Relaxed structures: CdHgSTe

Shear strain was applied to CdHgSTe between [010] and [001]. The strain is the decrease of the right angle between them, in hundredths of a radian. Indices refer to the conventional cell of the ordered crystal (Cm). Only the atoms relaxed in the strained cells.

CdHgSTe (Cm), relaxed in PBEsol (our DFT code):
{"group": "Cm", "cell": {"a": 14.497, "b": 4.374, "c": 7.535, "beta": 100.44}, "sites": [["Cd", "2a", 0.014, 0.5, 0.5239], ["Cd", "2a", 0.2418, 0.5, 0.2716], ["Hg", "2a", 0.2583, 0, 0.7335], ["Hg", "2a", 0.4871, 0.5, 0.977], ["S", "2a", 0.1913, 0.5, 0.5728], ["S", "2a", 0.4364, 0, 0.8011], ["Te", "2a", 0.1833, 0, 0.0514], ["Te", "2a", 0.4379, 0.5, 0.3187]]}

CdHgSTe (Cm), relaxed in HSE06 (our DFT code):
{"group": "Cm", "cell": {"a": 14.636, "b": 4.414, "c": 7.611, "beta": 100.38}, "sites": [["Cd", "2a", 0.0139, 0.5, 0.5239], ["Cd", "2a", 0.2419, 0.5, 0.2705], ["Hg", "2a", 0.2582, 0, 0.7348], ["Hg", "2a", 0.4873, 0.5, 0.9784], ["S", "2a", 0.1916, 0.5, 0.572], ["S", "2a", 0.436, 0, 0.8015], ["Te", "2a", 0.1829, 0, 0.0507], ["Te", "2a", 0.4381, 0.5, 0.3183]]}

CdHgSTe (Cm), relaxed in HSE12 (our DFT code):
{"group": "Cm", "cell": {"a": 14.609, "b": 4.404, "c": 7.596, "beta": 100.39}, "sites": [["Cd", "2a", 0.014, 0.5, 0.5242], ["Cd", "2a", 0.242, 0.5, 0.2703], ["Hg", "2a", 0.2582, 0, 0.7346], ["Hg", "2a", 0.4871, 0.5, 0.9783], ["S", "2a", 0.1917, 0.5, 0.572], ["S", "2a", 0.436, 0, 0.8017], ["Te", "2a", 0.1828, 0, 0.0504], ["Te", "2a", 0.4382, 0.5, 0.3184]]}

CdHgSTe (Cm), relaxed in optB88-vdW (CP2K):
{"group": "Cm", "cell": {"a": 14.871, "b": 4.493, "c": 7.713, "beta": 100.59}, "sites": [["Cd", "2a", 0.0145, 0.5, 0.5245], ["Cd", "2a", 0.2405, 0.5, 0.2702], ["Hg", "2a", 0.2596, 0, 0.7312], ["Hg", "2a", 0.4862, 0.5, 0.979], ["S", "2a", 0.1913, 0.5, 0.5721], ["S", "2a", 0.4373, 0, 0.8017], ["Te", "2a", 0.1834, 0, 0.0499], ["Te", "2a", 0.4372, 0.5, 0.3214]]}

CdHgSTe (Cm), +1.2% shear strain between [010] and [001], relaxed in r2SCAN (our DFT code):
8
Lattice="-2.2221 -1.3485 7.1977 2.2062 -1.3221 7.1977 0.0458 7.5911 -0.0131" pbc="T T T"
Te 0.02 -0.109 2.631
Hg 0.014 4.879 3.716
S 0.024 4.917 6.273
Cd 0.021 2.609 7.4
S 0.018 2.491 9.948
Cd 0.008 0.067 10.67
Te 0.016 -0.074 13.497
Hg -0.003 4.798 14.187

CdHgSTe (Cm), +1.2% shear strain between [010] and [001], relaxed in PBEsol (our DFT code):
8
Lattice="-2.195 -1.3262 7.1288 2.1792 -1.3 7.1288 0.0452 7.535 0" pbc="T T T"
Te 0.017 -0.094 2.614
Hg 0.015 4.848 3.683
S 0.027 4.891 6.221
Cd 0.018 2.598 7.328
S 0.018 2.501 9.857
Cd 0.004 0.098 10.576
Te 0.014 -0.062 13.372
Hg 0.005 4.77 14.073

CdHgSTe (Cm), +1.2% shear strain between [010] and [001], relaxed in HSE06 (our DFT code):
8
Lattice="-2.2151 -1.3356 7.1973 2.1992 -1.3091 7.1973 0.0456 7.6113 0.0042" pbc="T T T"
Te 0.014 -0.098 2.633
Hg 0.017 4.91 3.72
S 0.029 4.948 6.279
Cd 0.019 2.629 7.399
S 0.019 2.524 9.958
Cd 0.002 0.097 10.681
Te 0.014 -0.059 13.506
Hg 0.006 4.835 14.216

CdHgSTe (Cm), +1.2% shear strain between [010] and [001], relaxed in HSE12 (our DFT code):
8
Lattice="-2.2099 -1.3332 7.184 2.1941 -1.3068 7.184 0.0455 7.5961 0.0039" pbc="T T T"
Te 0.014 -0.099 2.627
Hg 0.017 4.899 3.712
S 0.029 4.939 6.267
Cd 0.018 2.625 7.387
S 0.019 2.519 9.941
Cd 0.001 0.094 10.662
Te 0.014 -0.059 13.481
Hg 0.006 4.825 14.187

CdHgSTe (Cm), +1.2% shear strain between [010] and [001], relaxed in optB88-vdW (CP2K):
8
Lattice="-2.2546 -1.3688 7.3109 2.2384 -1.342 7.3108 0.0464 7.7118 -0.0122" pbc="T T T"
Te 0.023 -0.115 2.681
Hg 0.014 4.932 3.789
S 0.02 4.999 6.385
Cd 0.024 2.651 7.516
S 0.017 2.538 10.1
Cd 0.011 0.075 10.823
Te 0.019 -0.061 13.699
Hg -0.006 4.879 14.408

CdHgSTe (Cm), +2.4% shear strain between [010] and [001], relaxed in r2SCAN (our DFT code):
8
Lattice="-2.2301 -1.3617 7.1977 2.1982 -1.3088 7.1976 0.0915 7.5911 -0.0131" pbc="T T T"
Te 0.039 -0.109 2.63
Hg 0.029 4.88 3.715
S 0.049 4.917 6.272
Hg 2.225 6.16 6.99
Cd 0.042 2.609 7.4
S 0.037 2.491 9.948
Cd 0.015 0.067 10.671
Te 0.033 -0.075 13.498

CdHgSTe (Cm), +2.4% shear strain between [010] and [001], relaxed in PBEsol (our DFT code):
8
Lattice="-2.2029 -1.3393 7.1288 2.1714 -1.2868 7.1288 0.0904 7.535 0" pbc="T T T"
Te 0.033 -0.095 2.613
Hg 0.03 4.849 3.682
S 0.054 4.891 6.221
Cd 0.036 2.598 7.328
S 0.035 2.501 9.857
Cd 0.008 0.099 10.577
Te 0.028 -0.063 13.373
Hg 0.01 4.769 14.073

CdHgSTe (Cm), +2.4% shear strain between [010] and [001], relaxed in HSE06 (our DFT code):
8
Lattice="-2.223 -1.3488 7.1973 2.1912 -1.2958 7.1973 0.0912 7.6113 0.0042" pbc="T T T"
Te 0.028 -0.098 2.633
Hg 0.034 4.91 3.719
S 0.058 4.948 6.279
Cd 0.036 2.629 7.399
S 0.038 2.524 9.958
Cd 0.004 0.097 10.682
Te 0.027 -0.06 13.506
Hg 0.012 4.835 14.217

CdHgSTe (Cm), +2.4% shear strain between [010] and [001], relaxed in HSE12 (our DFT code):
8
Lattice="-2.2179 -1.3465 7.184 2.1861 -1.2935 7.184 0.091 7.5961 0.0039" pbc="T T T"
Te 0.027 -0.1 2.627
Hg 0.034 4.899 3.712
S 0.058 4.939 6.266
Cd 0.036 2.626 7.387
S 0.039 2.519 9.941
Cd 0.003 0.095 10.663
Te 0.027 -0.06 13.482
Hg 0.013 4.825 14.188

CdHgSTe (Cm), +2.4% shear strain between [010] and [001], relaxed in optB88-vdW (CP2K):
8
Lattice="-2.2627 -1.3823 7.3109 2.2303 -1.3285 7.3108 0.0929 7.7118 -0.0122" pbc="T T T"
Te 0.052 -0.115 2.68
Hg 0.021 4.934 3.788
S 0.04 4.999 6.384
Hg 2.249 6.261 7.098
Cd 0.046 2.652 7.516
S 0.031 2.538 10.101
Cd 0.031 0.075 10.824
Te 0.035 -0.062 13.7

CdHgSTe (Cm), +3.6% shear strain between [010] and [001], relaxed in r2SCAN (our DFT code):
8
Lattice="-2.2381 -1.3749 7.1977 2.1902 -1.2956 7.1976 0.1373 7.5911 -0.0131" pbc="T T T"
Te 0.058 -0.11 2.629
Hg 0.045 4.882 3.713
S 0.072 4.918 6.272
Hg 2.23 6.173 6.99
Cd 0.062 2.61 7.4
S 0.056 2.491 9.948
Cd 0.023 0.067 10.673
Te 0.048 -0.078 13.499

CdHgSTe (Cm), +3.6% shear strain between [010] and [001], relaxed in PBEsol (our DFT code):
8
Lattice="-2.2108 -1.3524 7.1288 2.1635 -1.2737 7.1288 0.1356 7.535 0" pbc="T T T"
Te 0.05 -0.095 2.613
Hg 0.046 4.85 3.681
S 0.08 4.892 6.22
Hg 2.225 6.122 6.945
Cd 0.054 2.599 7.328
S 0.053 2.501 9.856
Cd 0.013 0.099 10.578
Te 0.041 -0.064 13.373

CdHgSTe (Cm), +3.6% shear strain between [010] and [001], relaxed in HSE06 (our DFT code):
8
Lattice="-2.231 -1.3621 7.1973 2.1833 -1.2826 7.1973 0.1369 7.6113 0.0042" pbc="T T T"
Te 0.041 -0.099 2.633
Hg 0.051 4.911 3.719
S 0.087 4.949 6.278
Hg 2.25 6.197 7.02
Cd 0.054 2.63 7.399
S 0.058 2.524 9.958
Cd 0.005 0.097 10.683
Te 0.039 -0.061 13.507

CdHgSTe (Cm), +3.6% shear strain between [010] and [001], relaxed in HSE12 (our DFT code):
8
Lattice="-2.2258 -1.3597 7.184 2.1782 -1.2803 7.184 0.1366 7.5961 0.0039" pbc="T T T"
Te 0.041 -0.1 2.626
Hg 0.052 4.9 3.71
S 0.087 4.939 6.266
Hg 2.246 6.185 7.003
Cd 0.052 2.626 7.387
S 0.059 2.518 9.941
Cd 0.005 0.094 10.664
Te 0.038 -0.061 13.483

CdHgSTe (Cm), +3.6% shear strain between [010] and [001], relaxed in optB88-vdW (CP2K):
8
Lattice="-2.2708 -1.3957 7.3109 2.2223 -1.3151 7.3108 0.1393 7.7118 -0.0122" pbc="T T T"
Te 0.072 -0.114 2.679
Hg 0.038 4.937 3.786
S 0.062 4.999 6.383
Hg 2.254 6.273 7.099
Cd 0.068 2.651 7.516
S 0.049 2.539 10.1
Cd 0.038 0.076 10.826
Te 0.052 -0.066 13.701
